Relaxed structures: USbBi

One point defect at a time was put into USbBi: Bi vacancy; H interstitial. The perfect cell has 24 atoms. In each cell the atoms and the lattice relaxed.

USbBi (P4/nmm), spin-polarized, relaxed in r2SCAN:
{"group": "P4/nmm", "origin": 2, "cell": {"a": 4.429, "c": 9.064}, "sites": [["Bi", "2a", 0.25, 0.75, 0], ["Sb", "2c", 0.25, 0.25, 0.644], ["U", "2c", 0.25, 0.25, 0.2923]]}

A neutral Bi vacancy in USbBi (P4/nmm), 24-atom cell, spin-polarized, relaxed in PBEsol:
23
Lattice="-4.3264 4.3193 0 -4.3264 -4.3193 0 4.3264 0 17.1756" pbc="T T T"
Bi -4.326 0 -0.001
Bi 0 0 -0.001
Bi -2.163 2.16 0.001
U -4.383 -2.16 2.506
U -4.27 2.16 2.506
Sb -2.163 -0.074 2.951
Sb -6.49 0.074 2.951
Sb -4.325 -2.16 5.546
Sb -4.328 2.16 5.546
U -6.49 -0.002 6.032
U -2.163 0.002 6.032
Bi -2.163 -2.16 8.587
Bi -4.326 0 8.587
Bi 0 0 8.587
Bi -2.163 2.16 8.59
U -0.003 -2.16 11.144
U 0.003 2.16 11.144
Sb -2.163 0.001 11.629
Sb 2.163 -0.001 11.629
Sb 0.075 -2.16 14.225
Sb -0.075 2.16 14.225
U -2.163 -0.057 14.669
U 2.163 0.057 14.669
